Relaxed structures: Ga2CS

Films of Ga2CS with (11-20) faces were cut to different thicknesses. Each has the bulk's composition, and bare surfaces. Indices refer to the conventional cell of the ordered crystal (R3m). The in-plane lattice was held at the bulk's, and all atoms relaxed.

Ga2CS (R3m), relaxed in PBE (GPAW):
{"group": "R3m", "cell": {"a": 3.54, "c": 18.666}, "sites": [["C", "3a", 0, 0, 0.3728], ["Ga", "3a", 0, 0, 0.0207], ["Ga", "3a", 0, 0, 0.4794], ["S", "3a", 0, 0, 0.877]]}

The (11-20) surface of Ga2CS (R3m), 3.5 Å film, relaxed in PBE (GPAW):
8
Lattice="6.5522 -0.0134 0 -1.9015 5.8305 0 0 0 14.7556" pbc="T T F"
S 3.586 2.09 6.377
C -0.726 4.975 6.429
Ga 0.983 5.762 6.931
Ga -0.881 3.19 7.206
Ga 0.069 0.275 7.55
Ga 1.933 2.847 7.824
C 0.225 2.06 8.327
S 2.635 5.005 8.379

The (11-20) surface of Ga2CS (R3m), 5.3 Å film, relaxed in PBE (GPAW):
12
Lattice="6.5522 -0.0134 0 -1.9015 5.8305 0 0 0 16.5111" pbc="T T F"
S 3.48 2.185 6.305
C -0.901 5.05 6.372
Ga 0.88 5.81 6.565
Ga -0.753 3.129 6.829
C 0.255 2.059 8.256
Ga 2.185 2.753 8.256
S 2.571 5.075 8.256
Ga -1.54 5.815 8.256
Ga -0.753 3.129 9.682
Ga 0.88 5.81 9.946
C -0.901 5.05 10.139
S 3.48 2.185 10.207

The (11-20) surface of Ga2CS (R3m), 7.0 Å film, relaxed in PBE (GPAW):
16
Lattice="6.5522 -0.0134 0 -1.9015 5.8305 0 0 0 18.2667" pbc="T T F"
S 3.453 2.196 6.274
C -0.912 5.053 6.416
Ga 2.76 -0.003 6.579
Ga -0.801 3.153 6.943
Ga 2.1 2.757 8.137
Ga 0.391 0.048 8.214
S 2.536 5.082 8.204
C 0.198 2.088 8.283
C -0.753 5.003 9.984
S 3.486 2.167 10.062
Ga -0.559 2.963 10.052
Ga 1.149 5.673 10.13
Ga 0.15 0.238 11.323
Ga 1.809 2.912 11.688
C 0.039 2.138 11.851
S 2.503 5.111 11.993

The (11-20) surface of Ga2CS (R3m), 8.8 Å film, relaxed in PBE (GPAW):
20
Lattice="6.5522 -0.0134 0 -1.9015 5.8305 0 0 0 20.0222" pbc="T T F"
S 3.445 2.202 6.239
C -0.958 5.069 6.427
Ga 2.71 0.016 6.538
Ga -0.817 3.174 6.949
Ga 2.1 2.77 8.101
S 2.52 5.094 8.155
Ga 0.374 0.045 8.268
C 0.206 2.094 8.272
S 3.457 2.159 10.011
Ga -0.479 2.991 10.011
C -0.818 5.026 10.011
Ga 1.095 5.657 10.011
Ga 0.374 0.045 11.754
C 0.206 2.094 11.75
Ga 2.1 2.77 11.921
S 2.52 5.094 11.867
Ga -0.817 3.174 13.073
Ga 2.71 0.016 13.484
C -0.958 5.069 13.595
S 3.445 2.202 13.783
